Relaxed structures: In2Al3N5

One point defect at a time was put into In2Al3N5: N vacancy (site 4 of 5); Al vacancy (site 2 of 3). The perfect cell has 40 atoms. Its lattice was held, and the atoms relaxed.

In2Al3N5 (R3m), relaxed in r2SCAN+D3(BJ)-ATM:
{"group": "R3m", "cell": {"a": 3.248, "c": 40.421}, "sites": [["Al", "3a", 0, 0, 0.2023], ["Al", "3a", 0, 0, 0.3997], ["Al", "3a", 0, 0, 0.5969], ["In", "3a", 0, 0, 0.8007], ["In", "3a", 0, 0, 0.9981], ["N", "3a", 0, 0, 0.1566], ["N", "3a", 0, 0, 0.3539], ["N", "3a", 0, 0, 0.5504], ["N", "3a", 0, 0, 0.747], ["N", "3a", 0, 0, 0.9444]]}

A neutral N vacancy (site 4 of 5) in In2Al3N5 (R3m), 40-atom cell, spin-polarized, relaxed in r2SCAN:
{"group": "R3m", "cell": {"a": 6.512, "c": 40.505}, "sites": [["Al", "3a", 0, 0, 0.4038], ["Al", "3a", 0, 0, 0.6003], ["Al", "3a", 0, 0, 0.7974], ["Al", "9b", 0.0041, 0.5021, 0.7985], ["Al", "9b", 0.0213, 0.5107, 0.5995], ["Al", "9b", 0.1668, 0.3337, 0.7365], ["In", "3a", 0, 0, 0.0016], ["In", "3a", 0, 0, 0.2067], ["In", "9b", 0.0003, 0.5001, 0.0018], ["In", "9b", 0.0011, 0.5005, 0.198], ["N", "3a", 0, 0, 0.0554], ["N", "3a", 0, 0, 0.4506], ["N", "3a", 0, 0, 0.646], ["N", "3a", 0, 0, 0.843], ["N", "9b", 0.0007, 0.5003, 0.0555], ["N", "9b", 0.0019, 0.501, 0.2524], ["N", "9b", 0.0126, 0.5063, 0.8444], ["N", "9b", 0.1668, 0.3337, 0.7829], ["N", "9b", 0.1681, 0.3361, 0.9781]]}

A neutral N vacancy (site 4 of 5) in In2Al3N5 (R3m), 40-atom cell, spin-polarized, relaxed in PBEsol:
{"group": "R3m", "cell": {"a": 6.514, "c": 40.453}, "sites": [["Al", "3a", 0, 0, 0.4036], ["Al", "3a", 0, 0, 0.6002], ["Al", "3a", 0, 0, 0.7973], ["Al", "9b", 0.004, 0.502, 0.7984], ["Al", "9b", 0.0201, 0.5101, 0.5994], ["Al", "9b", 0.1669, 0.3338, 0.7363], ["In", "3a", 0, 0, 0.0015], ["In", "3a", 0, 0, 0.2065], ["In", "9b", 0.0002, 0.5001, 0.0018], ["In", "9b", 0.0012, 0.5006, 0.1981], ["N", "3a", 0, 0, 0.0553], ["N", "3a", 0, 0, 0.4507], ["N", "3a", 0, 0, 0.6461], ["N", "3a", 0, 0, 0.8431], ["N", "9b", 0.0007, 0.5004, 0.0555], ["N", "9b", 0.0022, 0.5011, 0.2523], ["N", "9b", 0.0128, 0.5064, 0.8445], ["N", "9b", 0.1669, 0.3337, 0.783], ["N", "9b", 0.1683, 0.3365, 0.9782]]}

A neutral N vacancy (site 4 of 5) in In2Al3N5 (R3m), 40-atom cell, spin-polarized, relaxed in r2SCAN+D3(BJ)-ATM:
{"group": "R3m", "cell": {"a": 6.496, "c": 40.421}, "sites": [["Al", "3a", 0, 0, 0.4038], ["Al", "3a", 0, 0, 0.6003], ["Al", "3a", 0, 0, 0.7973], ["Al", "9b", 0.0043, 0.5021, 0.7985], ["Al", "9b", 0.0208, 0.5104, 0.5994], ["Al", "9b", 0.1669, 0.3338, 0.7364], ["In", "3a", 0, 0, 0.0015], ["In", "3a", 0, 0, 0.2069], ["In", "9b", 0.0003, 0.5001, 0.0018], ["In", "9b", 0.0011, 0.5006, 0.198], ["N", "3a", 0, 0, 0.0553], ["N", "3a", 0, 0, 0.4506], ["N", "3a", 0, 0, 0.646], ["N", "3a", 0, 0, 0.8429], ["N", "9b", 0.0007, 0.5004, 0.0556], ["N", "9b", 0.0021, 0.501, 0.2523], ["N", "9b", 0.0132, 0.5066, 0.8444], ["N", "9b", 0.1669, 0.3337, 0.7829], ["N", "9b", 0.1682, 0.3363, 0.9781]]}

A neutral Al vacancy (site 2 of 3) in In2Al3N5 (R3m), 40-atom cell, spin-polarized, relaxed in r2SCAN:
{"group": "R3m", "cell": {"a": 6.512, "c": 40.505}, "sites": [["Al", "3a", 0, 0, 0.1008], ["Al", "3a", 0, 0, 0.9036], ["Al", "9b", 0.1672, 0.3344, 0.4336], ["Al", "9b", 0.1679, 0.3358, 0.2358], ["Al", "9b", 0.1682, 0.3364, 0.6315], ["In", "3a", 0, 0, 0.5005], ["In", "3a", 0, 0, 0.6991], ["In", "9b", 0.0006, 0.5003, 0.5022], ["In", "9b", 0.1676, 0.3351, 0.033], ["N", "3a", 0, 0, 0.1466], ["N", "3a", 0, 0, 0.3446], ["N", "3a", 0, 0, 0.5534], ["N", "3a", 0, 0, 0.7526], ["N", "3a", 0, 0, 0.9502], ["N", "9b", 0.0001, 0.5, 0.556], ["N", "9b", 0.001, 0.5005, 0.7535], ["N", "9b", 0.1676, 0.3352, 0.6774], ["N", "9b", 0.1683, 0.3366, 0.4793], ["N", "9b", 0.1918, 0.3836, 0.2812]]}

A neutral Al vacancy (site 2 of 3) in In2Al3N5 (R3m), 40-atom cell, spin-polarized, relaxed in r2SCAN+D3(BJ)-ATM:
{"group": "R3m", "cell": {"a": 6.496, "c": 40.421}, "sites": [["Al", "3a", 0, 0, 0.1008], ["Al", "3a", 0, 0, 0.9036], ["Al", "9b", 0.1672, 0.3344, 0.4336], ["Al", "9b", 0.1678, 0.3355, 0.2358], ["Al", "9b", 0.1683, 0.3365, 0.6315], ["In", "3a", 0, 0, 0.5006], ["In", "3a", 0, 0, 0.6992], ["In", "9b", 0.0005, 0.5003, 0.5023], ["In", "9b", 0.1679, 0.3358, 0.033], ["N", "3a", 0, 0, 0.1466], ["N", "3a", 0, 0, 0.344], ["N", "3a", 0, 0, 0.5535], ["N", "3a", 0, 0, 0.7527], ["N", "3a", 0, 0, 0.9502], ["N", "9b", 0.0001, 0.5, 0.556], ["N", "9b", 0.0008, 0.5004, 0.7535], ["N", "9b", 0.1676, 0.3352, 0.6774], ["N", "9b", 0.1682, 0.3365, 0.4793], ["N", "9b", 0.1913, 0.3826, 0.2813]]}
